Relaxed structures: Ta5Si3

Biaxial strain was applied to Ta5Si3 in the (001) plane. Positive strain is tensile. The atoms and the rest of the lattice relaxed, so that the only stress is the imposed one.

Ta5Si3 (I4/mcm), +0.8% biaxial strain in the (001) plane, relaxed in PBEsol (VASP):
{"group": "I4/mcm", "cell": {"a": 6.557, "c": 11.751}, "sites": [["Si", "4a", 0, 0, 0.25], ["Si", "8h", 0.1302, 0.3698, 0], ["Ta", "4c", 0, 0, 0], ["Ta", "16l", 0.1645, 0.3355, 0.3499]]}

Ta5Si3 (I4/mcm), +1.6% biaxial strain in the (001) plane, relaxed in PBEsol (VASP):
{"group": "I4/mcm", "cell": {"a": 6.609, "c": 11.683}, "sites": [["Si", "4a", 0, 0, 0.25], ["Si", "8h", 0.1303, 0.3697, 0], ["Ta", "4c", 0, 0, 0], ["Ta", "16l", 0.1644, 0.3356, 0.3501]]}

Ta5Si3 (I4/mcm), +2.4% biaxial strain in the (001) plane, relaxed in PBEsol (VASP):
{"group": "I4/mcm", "cell": {"a": 6.661, "c": 11.617}, "sites": [["Si", "4a", 0, 0, 0.25], ["Si", "8h", 0.1304, 0.3696, 0], ["Ta", "4c", 0, 0, 0], ["Ta", "16l", 0.1643, 0.3357, 0.3503]]}

Ta5Si3 (I4/mcm), +2.4% biaxial strain in the (001) plane, relaxed in rSCAN (VASP):
{"group": "I4/mcm", "cell": {"a": 6.686, "c": 11.677}, "sites": [["Si", "4a", 0, 0, 0.25], ["Si", "8h", 0.1298, 0.3702, 0], ["Ta", "4c", 0, 0, 0], ["Ta", "16l", 0.1647, 0.3353, 0.3506]]}

Ta5Si3 (I4/mcm), +2.4% biaxial strain in the (001) plane, other dimensions held, relaxed in PBEsol (VASP):
{"group": "I4/mcm", "cell": {"a": 6.661, "c": 11.822}, "sites": [["Si", "4a", 0, 0, 0.25], ["Si", "8h", 0.1304, 0.3696, 0], ["Ta", "4c", 0, 0, 0], ["Ta", "16l", 0.1646, 0.3354, 0.3503]]}
